Relaxed structures from a DFT study of Si on N's site in AlN (P63mc)

They can include metastable forms and reference structures, such as a clean host or a free molecule. Learned potentials proposed many of the starting structures, and made any amorphous part.

A periodic cell (Al32N31Si, charge +5), relaxed in DD-RSH-CAM:
64
Lattice="7.7677 2.6908 -4.9791 -1.5535 8.0724 -4.9791 7.7677 2.6908 4.9791" pbc="T T T"
N 4.712 9.869 -8.085
N 7.766 9.846 -8.046
Al 6.214 8.972 -7.418
Al 7.77 4.409 -5.76
N 3.083 8.91 -5.592
N 10.9 11.615 -5.59
N 4.64 6.221 -5.525
N 6.197 8.948 -5.528
N 9.306 8.945 -5.531
N 7.755 6.157 -5.159
Al 6.147 7.173 -5.054
Al 9.361 7.167 -5.063
Al 3.093 7.135 -4.987
Al -0.008 7.173 -4.95
Al 4.61 9.829 -5.015
Al 7.753 9.83 -4.989
Al 10.868 9.847 -5
Al 12.438 12.515 -5.012
Si 7.751 5.946 -3.399
N 4.687 4.453 -3.072
N 10.841 4.453 -3.08
N 3.118 7.128 -3.094
N 12.34 7.153 -3.077
N 4.591 9.836 -3.136
N 7.767 9.793 -3.093
N 10.92 9.854 -3.104
N 1.618 4.476 -2.96
N 6.382 7.078 -2.976
N 9.125 7.063 -2.964
N 13.92 9.863 -2.956
Al 6.124 9.042 -2.627
Al 9.402 9.028 -2.616
Al 4.665 6.221 -2.46
Al 3.083 8.916 -2.503
Al 10.906 11.64 -2.504
Al 3.15 3.526 -2.44
Al 6.136 3.531 -2.445
Al 9.422 3.513 -2.424
Al 10.833 6.215 -2.442
Al 1.578 6.27 -2.444
Al 12.394 8.911 -2.428
Al 7.759 7.581 -1.515
N 13.968 6.195 -0.66
N 6.314 8.808 -0.694
N 9.214 8.803 -0.688
N 1.586 0.822 -0.647
N 3.1 3.534 -0.557
N 6.218 3.577 -0.576
N 9.31 3.572 -0.563
N 4.62 6.224 -0.582
N 10.918 6.226 -0.566
N 7.763 6.327 -0.143
Al 3.098 1.744 -0.001
Al 4.624 4.45 0.018
Al 7.762 4.427 0.013
Al 10.922 4.445 0.005
Al 12.471 7.114 0.013
Al 6.002 7.13 0.178
Al 9.529 7.128 0.177
N 10.914 4.455 1.885
Al 7.768 6.312 1.946
N 7.757 4.444 2.085
Al 6.075 3.518 2.43
Al 9.43 3.51 2.435

A periodic cell (Al32N31Si, charge +4, net moment 1 μB), relaxed in DD-RSH-CAM:
64
Lattice="7.7677 2.6908 -4.9791 -1.5535 8.0724 -4.9791 7.7677 2.6908 4.9791" pbc="T T T"
N 4.692 9.828 -8.102
N 7.815 9.762 -8.058
Al 6.219 8.984 -7.437
Al 7.769 4.416 -5.74
N 3.077 8.91 -5.583
N 10.9 11.612 -5.599
N 4.636 6.221 -5.528
N 9.314 8.938 -5.525
N 6.193 8.973 -5.545
N 7.742 6.185 -5.18
Al 6.131 7.205 -5.07
Al 3.091 7.132 -4.983
Al 9.361 7.164 -5.04
Al 4.603 9.849 -5.021
Al 7.758 9.832 -4.985
Al 10.872 9.848 -5
Al 12.433 12.508 -5.009
Al 4.715 4.422 -4.948
Al 0 7.165 -4.944
Si 7.669 5.985 -3.401
N 4.756 4.439 -3.057
N 10.777 4.424 -3.063
N 3.127 7.117 -3.092
N 12.321 7.148 -3.076
N 4.561 9.849 -3.136
N 7.761 9.797 -3.086
N 10.918 9.851 -3.103
N 1.654 4.451 -2.962
N 9.112 7.086 -2.977
N 6.328 7.176 -3.016
N 13.923 9.852 -2.948
Al 9.398 9.029 -2.62
Al 6.101 9.064 -2.627
Al 6.332 3.55 -2.479
Al 4.687 6.221 -2.467
Al 3.047 8.913 -2.508
Al 10.911 11.641 -2.501
Al 3.204 3.52 -2.435
Al 9.279 3.465 -2.433
Al 1.598 6.244 -2.441
Al 10.807 6.195 -2.443
Al 12.388 8.905 -2.43
Al 7.752 7.586 -1.53
N 1.583 0.818 -0.65
N 13.97 6.194 -0.66
N 6.316 8.811 -0.692
N 9.223 8.804 -0.693
N 6.219 3.587 -0.56
N 4.63 6.228 -0.581
N 10.925 6.224 -0.564
N 3.101 3.53 -0.549
N 9.331 3.564 -0.523
N 7.768 6.337 -0.142
Al 3.084 1.739 0.018
Al 4.632 4.446 0.01
Al 7.771 4.423 0.005
Al 10.922 4.436 0.005
Al 6.01 7.132 0.187
Al 9.532 7.126 0.174
N 10.923 4.452 1.89
Al 7.784 6.315 1.968
N 7.756 4.449 2.095
Al 6.067 3.528 2.428
Al 9.429 3.519 2.429

A periodic cell (Al32N31Si, charge +3, net moment 2 μB), relaxed in DD-RSH-CAM:
64
Lattice="7.7677 2.6908 -4.9791 -1.5535 8.0724 -4.9791 7.7677 2.6908 4.9791" pbc="T T T"
N 7.783 9.843 -8.026
N 4.669 9.871 -8.04
Al 3.127 8.956 -7.454
Al 6.219 8.976 -7.421
N 3.108 8.964 -5.567
N 10.882 11.64 -5.556
N 4.674 6.272 -5.511
N 6.228 8.907 -5.531
N 9.3 8.901 -5.525
Al 4.68 4.481 -4.962
N 7.763 5.999 -5.016
Al -0.002 7.185 -4.953
Al 4.66 9.815 -4.986
Al 7.766 9.805 -4.96
Al 10.842 9.853 -4.952
Al 12.419 12.574 -4.968
Al 9.332 7.142 -4.851
Al 3.113 7.189 -4.942
Al 6.189 7.146 -4.849
Si 7.777 4.914 -3.57
N 1.574 4.487 -3.05
N 4.604 4.489 -3.054
N 10.923 4.486 -3.066
N 12.371 7.203 -3.087
N 7.78 9.832 -3.081
N 4.642 9.854 -3.113
N 10.891 9.883 -3.061
N 3.092 7.163 -3.048
N 13.926 9.894 -3.05
N 6.175 7.248 -2.941
N 9.331 7.233 -2.942
Al 3.137 8.939 -2.47
Al 6.178 9.057 -2.46
Al 6.019 3.508 -2.423
Al 9.525 3.487 -2.418
Al 3.073 3.572 -2.44
Al 1.567 6.249 -2.437
Al 4.628 6.28 -2.44
Al 10.869 6.273 -2.444
Al 9.371 9.036 -2.445
Al 12.411 8.972 -2.432
Al 7.75 6.741 -2.102
Al -0.005 1.724 -0.984
N 1.593 0.861 -0.683
N 13.935 6.244 -0.695
N 6.208 3.582 -0.562
N 9.327 3.57 -0.555
N 4.621 6.27 -0.564
N 10.901 6.272 -0.566
N 6.211 9 -0.569
N 9.324 8.988 -0.56
N 3.076 3.57 -0.548
N 7.757 6.323 -0.272
Al 3.111 1.777 0.004
Al 7.767 4.412 -0.015
Al 4.612 4.497 0.017
Al 10.918 4.493 0.01
Al 9.463 7.248 0.053
Al 6.049 7.257 0.051
Al 7.745 6.341 1.83
N 10.92 4.499 1.889
N 7.761 4.468 2.037
Al 6.047 3.519 2.393
Al 9.472 3.512 2.4

A periodic cell (Al32N31Si, charge +2, net moment 3 μB), relaxed in DD-RSH-CAM:
64
Lattice="7.7677 2.6908 -4.9791 -1.5535 8.0724 -4.9791 7.7677 2.6908 4.9791" pbc="T T T"
N 4.637 9.844 -8.038
N 7.808 9.826 -8.035
Al 6.213 8.988 -7.441
Al 7.767 4.487 -5.79
N 7.764 6.335 -5.65
N 3.112 8.964 -5.557
N 6.217 8.97 -5.554
N 9.33 8.964 -5.558
N 10.885 11.658 -5.558
N 4.667 6.277 -5.541
Al 4.663 4.488 -4.972
Al 0.012 7.178 -4.97
Al 3.113 7.173 -4.957
Al 6.214 7.175 -4.972
Al 9.312 7.171 -4.97
Al 10.874 9.869 -4.967
Al 12.429 12.569 -4.971
Al 4.664 9.823 -4.95
Al 7.773 9.814 -4.944
Si 7.779 4.48 -3.368
N 1.566 4.487 -3.083
N 4.609 4.478 -3.056
N 10.932 4.473 -3.056
N 3.118 7.171 -3.061
N 6.196 7.226 -3.056
N 9.33 7.21 -3.059
N 12.379 7.196 -3.071
N 7.781 9.83 -3.07
N 4.667 9.857 -3.083
N 10.881 9.864 -3.073
N 13.941 9.901 -3.071
Al 3.06 3.578 -2.463
Al 1.602 6.241 -2.469
Al 4.664 6.279 -2.467
Al 10.86 6.273 -2.462
Al 3.165 8.949 -2.469
Al 6.2 9.018 -2.463
Al 9.36 8.998 -2.467
Al 12.419 8.977 -2.459
Al 10.871 11.615 -2.467
Al 5.919 3.428 -2.312
Al 9.63 3.411 -2.307
Al 7.76 6.617 -2.312
N 1.603 0.87 -0.669
N 13.933 6.256 -0.671
N 3.095 3.578 -0.569
N 4.657 6.282 -0.578
N 10.877 6.278 -0.575
N 6.218 8.988 -0.569
N 9.329 8.97 -0.578
N 6.19 3.582 -0.489
N 9.345 3.576 -0.485
N 7.762 6.305 -0.489
Al 3.112 1.785 0.009
Al 4.61 4.515 0.039
Al 7.765 4.488 0.037
Al 10.924 4.509 0.035
Al 6.164 7.207 0.039
Al 9.361 7.197 0.029
N 10.914 4.494 1.909
N 7.764 4.489 2.052
Al 6.103 3.548 2.407
Al 9.42 3.533 2.407
Al 7.748 6.397 2.407

A periodic cell (Al32N31Si, charge +1, net moment 2 μB), relaxed in DD-RSH-CAM:
64
Lattice="7.7677 2.6908 -4.9791 -1.5535 8.0724 -4.9791 7.7677 2.6908 4.9791" pbc="T T T"
N 7.842 9.778 -8.042
N 4.636 9.865 -8.034
Al 6.223 9 -7.449
Al 7.786 4.475 -5.638
N 7.76 6.329 -5.645
N 3.121 8.959 -5.562
N 6.221 8.975 -5.562
N 9.339 8.952 -5.554
N 10.9 11.656 -5.555
N 4.666 6.277 -5.541
Al 4.656 4.487 -4.968
Al 0.024 7.176 -4.966
Al 3.115 7.173 -4.956
Al 6.211 7.181 -4.968
Al 9.305 7.162 -4.961
Al 4.666 9.835 -4.957
Al 7.781 9.822 -4.958
Al 10.877 9.867 -4.968
Al 12.434 12.58 -4.962
Si 7.808 4.462 -3.214
N 1.553 4.47 -3.084
N 4.546 4.485 -3.061
N 10.991 4.468 -3.063
N 3.118 7.171 -3.06
N 9.311 7.201 -3.055
N 12.377 7.202 -3.067
N 6.159 7.277 -3.061
N 7.784 9.835 -3.08
N 4.676 9.877 -3.085
N 10.878 9.866 -3.073
N 13.935 9.901 -3.066
Al 3.041 3.567 -2.464
Al 1.608 6.222 -2.468
Al 4.662 6.279 -2.475
Al 10.854 6.259 -2.47
Al 3.186 8.953 -2.469
Al 6.201 9.038 -2.464
Al 9.352 8.992 -2.471
Al 12.415 8.979 -2.458
Al 10.873 11.626 -2.471
Al 9.623 3.416 -2.378
Al 5.91 3.493 -2.337
Al 7.7 6.592 -2.335
N 1.624 0.858 -0.696
N 13.935 6.262 -0.667
N 3.088 3.571 -0.564
N 4.66 6.281 -0.579
N 10.874 6.273 -0.583
N 6.221 8.996 -0.564
N 9.338 8.965 -0.583
N 6.173 3.583 -0.493
N 9.363 3.565 -0.505
N 7.753 6.319 -0.492
Al 3.119 1.776 0.013
Al 4.609 4.51 0.042
Al 7.77 4.485 0.004
Al 10.921 4.498 0.021
Al 6.168 7.21 0.043
Al 9.352 7.189 0.023
N 10.911 4.489 1.899
N 7.764 4.489 2.004
Al 9.402 3.543 2.402
Al 6.126 3.571 2.414
Al 7.74 6.366 2.414

A periodic cell (Al32N31Si, charge -1), relaxed in DD-RSH-CAM:
64
Lattice="7.7677 2.6908 -4.9791 -1.5535 8.0724 -4.9791 7.7677 2.6908 4.9791" pbc="T T T"
N 4.591 9.792 -8.042
N 7.856 9.772 -8.043
Al 6.217 9.009 -7.46
N 7.757 6.344 -5.703
N 3.105 8.946 -5.55
N 9.346 8.949 -5.555
N 6.219 8.98 -5.566
N 10.906 11.652 -5.555
N 4.668 6.276 -5.54
Al 7.763 4.489 -5.323
Al 4.671 4.471 -4.975
Al 0.016 7.206 -4.963
Al 6.233 7.175 -4.975
Al 9.287 7.154 -4.959
Al 10.882 9.864 -4.968
Al 12.432 12.6 -4.959
Al 3.12 7.17 -4.942
Al 4.654 9.831 -4.948
Al 7.787 9.823 -4.948
N 1.564 4.466 -3.081
N 4.547 4.463 -3.067
Si 7.78 4.48 -3.081
N 11.002 4.458 -3.064
N 12.374 7.206 -3.069
N 6.177 7.288 -3.067
N 9.352 7.276 -3.062
N 7.778 9.846 -3.072
N 4.684 9.869 -3.081
N 10.875 9.868 -3.073
N 13.93 9.9 -3.069
N 3.139 7.159 -3.05
Al 3.049 3.564 -2.458
Al 1.611 6.217 -2.466
Al 4.704 6.255 -2.483
Al 10.843 6.259 -2.481
Al 3.191 8.953 -2.466
Al 6.208 9.034 -2.458
Al 9.348 9.016 -2.463
Al 12.415 8.979 -2.463
Al 10.849 11.616 -2.463
Al 9.58 3.44 -2.361
Al 5.973 3.455 -2.363
Al 7.764 6.557 -2.363
N 1.606 0.868 -0.724
N 13.921 6.258 -0.723
N 3.074 3.568 -0.559
N 4.668 6.276 -0.582
N 10.869 6.272 -0.587
N 6.216 9.011 -0.559
N 9.342 8.985 -0.571
N 6.118 3.544 -0.476
N 9.411 3.537 -0.475
N 7.759 6.386 -0.476
Al 7.762 4.489 -0.161
Al 3.09 1.768 0.016
Al 4.605 4.494 0.042
Al 10.924 4.492 0.031
Al 6.179 7.222 0.041
Al 9.35 7.202 0.031
N 7.754 4.495 1.848
N 10.899 4.489 1.907
Al 6.17 3.596 2.385
Al 9.333 3.583 2.384
Al 7.74 6.315 2.385

A periodic cell (Al32N31Si, net moment 1 μB), relaxed in DD-RSH-CAM:
64
Lattice="7.7677 2.6908 -4.9791 -1.5535 8.0724 -4.9791 7.7677 2.6908 4.9791" pbc="T T T"
N 7.846 9.783 -8.044
N 4.633 9.869 -8.038
Al 6.225 9.005 -7.454
N 7.756 6.345 -5.697
N 9.345 8.948 -5.554
N 3.117 8.954 -5.561
N 6.22 8.981 -5.565
N 10.907 11.654 -5.554
N 4.666 6.278 -5.542
Al 7.773 4.483 -5.427
Al 0.022 7.197 -4.973
Al 3.116 7.173 -4.954
Al 6.225 7.177 -4.982
Al 9.289 7.151 -4.971
Al 4.661 9.833 -4.953
Al 10.879 9.866 -4.97
Al 12.435 12.601 -4.971
Al 7.787 9.817 -4.946
Si 7.82 4.456 -3.167
N 1.561 4.47 -3.086
N 4.551 4.482 -3.069
N 10.991 4.463 -3.065
N 3.122 7.169 -3.058
N 9.307 7.202 -3.059
N 12.37 7.208 -3.07
N 6.165 7.274 -3.069
N 7.781 9.831 -3.075
N 4.68 9.87 -3.087
N 10.874 9.869 -3.074
N 13.928 9.904 -3.07
Al 3.047 3.568 -2.463
Al 1.605 6.22 -2.469
Al 4.672 6.274 -2.483
Al 10.852 6.255 -2.475
Al 3.187 8.958 -2.47
Al 6.204 9.035 -2.463
Al 9.345 8.992 -2.47
Al 12.414 8.98 -2.46
Al 10.869 11.633 -2.47
Al 9.609 3.426 -2.34
Al 5.934 3.508 -2.326
Al 7.701 6.564 -2.325
N 1.623 0.859 -0.733
N 13.919 6.258 -0.719
N 3.082 3.57 -0.564
N 4.662 6.28 -0.585
N 10.87 6.271 -0.586
N 6.219 9.003 -0.564
N 9.341 8.971 -0.581
N 9.402 3.543 -0.467
N 6.143 3.567 -0.477
N 7.752 6.354 -0.477
Al 7.773 4.484 -0.079
Al 3.101 1.768 0.006
Al 4.601 4.506 0.046
Al 10.93 4.496 0.033
Al 6.168 7.22 0.046
Al 9.352 7.195 0.027
Al 12.434 7.169 -0.003
N 7.761 4.491 1.893
N 10.913 4.495 1.904
Al 6.158 3.589 2.39
Al 9.363 3.566 2.383
Al 7.74 6.33 2.391

A periodic cell (Al32N31Si, charge +2, net moment 1 μB), relaxed in DD-RSH-CAM:
64
Lattice="7.7677 2.6908 -4.9791 -1.5535 8.0724 -4.9791 7.7677 2.6908 4.9791" pbc="T T T"
N 7.803 9.802 -8.03
N 4.661 9.872 -8.031
Al 3.122 8.96 -7.454
Al 6.22 8.976 -7.425
N 3.116 8.965 -5.565
N 10.886 11.637 -5.555
N 4.676 6.274 -5.509
N 6.229 8.908 -5.537
N 9.304 8.892 -5.523
Al 4.679 4.481 -4.962
N 7.762 5.994 -4.984
Al 0.008 7.188 -4.953
Al 4.665 9.82 -4.981
Al 7.767 9.807 -4.973
Al 12.418 12.584 -4.957
Al 3.116 7.189 -4.939
Al 10.842 9.85 -4.949
Al 6.198 7.143 -4.828
Al 9.319 7.129 -4.83
Si 7.807 4.855 -3.482
N 1.578 4.478 -3.056
N 4.599 4.492 -3.054
N 10.939 4.481 -3.07
N 12.368 7.21 -3.086
N 7.779 9.84 -3.098
N 4.638 9.875 -3.111
N 10.885 9.886 -3.058
N 3.091 7.164 -3.045
N 13.92 9.893 -3.049
N 9.328 7.247 -2.929
N 6.131 7.312 -2.938
Al 9.498 3.477 -2.478
Al 3.144 8.945 -2.471
Al 6.176 9.08 -2.456
Al 6.036 3.53 -2.423
Al 3.074 3.57 -2.445
Al 1.575 6.235 -2.437
Al 4.637 6.29 -2.444
Al 10.858 6.272 -2.45
Al 9.358 9.032 -2.443
Al 12.407 8.976 -2.429
Al 7.696 6.661 -2.15
Al 0.021 1.7 -0.902
N 1.64 0.837 -0.732
N 13.925 6.242 -0.699
N 6.203 3.582 -0.554
N 9.326 3.567 -0.579
N 4.624 6.273 -0.562
N 10.898 6.273 -0.571
N 6.209 9.019 -0.56
N 9.334 8.993 -0.558
N 3.074 3.57 -0.548
N 7.748 6.343 -0.256
Al 3.113 1.773 0.001
Al 7.768 4.429 -0.046
Al 4.612 4.498 0.019
Al 10.912 4.49 -0.01
Al 9.446 7.245 0.035
Al 6.058 7.267 0.047
Al 7.744 6.333 1.837
N 10.923 4.502 1.87
N 7.763 4.468 2.042
Al 6.06 3.542 2.398
Al 9.467 3.521 2.381
